Crystal record: VMoGe2Si2 (F222)

This crystal was modelled from TiMoGe2Si2 (F222; itself made from TiGe2 by substitution) by replacing Ti by V.

We optimised the atoms and lattice with plane-wave r2SCAN in VASP, keeping the symmetry. For comparison we relaxed it with the machine-learned potential PET-OMat-S.

Computing times, on virtual CPUs of a shared server
Method | k-points | One run
r2SCAN (VASP) | 10×10×10 | not given
r2SCAN (GPAW) | 10×10×10 | 7 min on 8 CPUs
PET-OMat-S | n/a | under 1 s on 1 CPU
One run is the wall time to compute the 6-atom cell from scratch, at fixed geometry with those k-points, plus any analysis of its bands, orbitals and charges, which differs between methods.

The density of states is a broadened average over interpolated bands, and can be 20% or more from the value at the Fermi level itself.

Formation energy (eV/atom): r2SCAN gives −0.190, PET-OMat-S gives −0.259
Volume per atom (Å³): r2SCAN gives 14.00, PET-OMat-S gives 14.22
Bulk modulus (GPa): PET-OMat-S gives 163
Density of states at E_F (states/eV per atom): r2SCAN gives 0.52

It has no band gap in r2SCAN, and the states at the Fermi level are mainly V d and Mo d.

At 0 K, PET-OMat-S finds no imaginary vibration in a supercell of 48 atoms.

Orthorhombic, F222 (No. 22), with a = 4.673 Å, b = 8.439 Å, c = 8.522 Å
Si 8f (0, 0.155, 0)
V 4b (0, 0, 1/2)
Ge 8i (1/4, 0.088, 1/4)
Mo 4d (1/4, 1/4, 3/4)